Computed properties of GePb2SiC3Sn (P1)

This crystal was built from GeSi3C3Sn (Cm; itself made from SiC by substitution) by replacing 66.7% of the Si by Pb in an ordered pattern.

GPAW relaxed the cell in PBEsol, with GPAW's PBE PAW data sets, plane waves to 550 eV, Gaussian smearing of 0.1 eV. A copy was also relaxed with the machine-learned potential PET-OMAD-S.

Computing times, on virtual CPUs of a shared server
Method | k-points | One run
PBEsol (GPAW) | 8×8×8 | 3.6 min on 8 CPUs
PET-OMAD-S | n/a | under 1 s on 1 CPU
One run is the wall time to compute the 8-atom cell from scratch, at fixed geometry with those k-points, plus any analysis of its bands, orbitals and charges, which differs between methods.

Spin-orbit coupling is left out of the properties listed below, though the crystal holds Pb. The formation energy's elemental references include diamond-cubic C.

{"space_group": "P1 (No. 1)", "abc_angstrom": [5.263, 5.278, 6.239], "angles": [66.5, 65.91, 89.19], "sites": [["C", "1a", 0.5316, 0.5122, 0.0236], ["C", "1a", 0.7313, 0.297, 0.4826], ["C", "1a", 0.2779, 0.7158, 0.4839], ["Pb", "1a", 0.4154, 0.8679, 0.7312], ["Pb", "1a", 0.1513, 0.1489, 0.2524], ["Si", "1a", 0.5784, 0.5766, 0.2828], ["Ge", "1a", 0.946, 0.9628, 0.0176], ["Sn", "1a", 0.8682, 0.4189, 0.7259]]}

Si has 3 C at 1.89 to 1.92 and 1 Ge at 2.33 Å; Sn has 3 C at 2.20 to 2.22 and 1 Ge at 2.52 Å.

Property | Method and value
Band gap (eV) | PBEsol gives 0.17
Formation energy (eV/atom) | PBEsol gives 0.835, PET-OMAD-S gives 0.845
Volume per atom (Å³) | PBEsol gives 17.85, PET-OMAD-S gives 17.92
Bulk modulus (GPa) | PET-OMAD-S gives 96

At 0 K, PET-OMAD-S finds no imaginary vibration in a supercell of 64 atoms. In PBEsol it is unstable against its elements.